Relaxed structures: PtNi3Ge4

In PtNi3Ge4, every Ge atom was replaced by Al or Si. Each began in the structure of PtNi3Ge4, and the atoms and the lattice relaxed within its symmetry.

PtNi3Si4 (Pm), held on the lattice of PtNi3Ge4, relaxed in PBE (doubtful: the result may have an error that comes from the set-up or the analysis):
{"group": "Pm", "cell": {"a": 5.471, "b": 3.56, "c": 5.977, "beta": 90.13}, "sites": [["Ni", "1a", 0.0026, 0, 0.8023], ["Ni", "1a", 0.4979, 0, 0.7025], ["Ni", "1b", 0.0018, 0.5, 0.1914], ["Pt", "1b", 0.5023, 0.5, 0.3075], ["Si", "1a", 0.1749, 0, 0.4265], ["Si", "1a", 0.6917, 0, 0.0697], ["Si", "1b", 0.3065, 0.5, 0.9087], ["Si", "1b", 0.8223, 0.5, 0.5913]]}
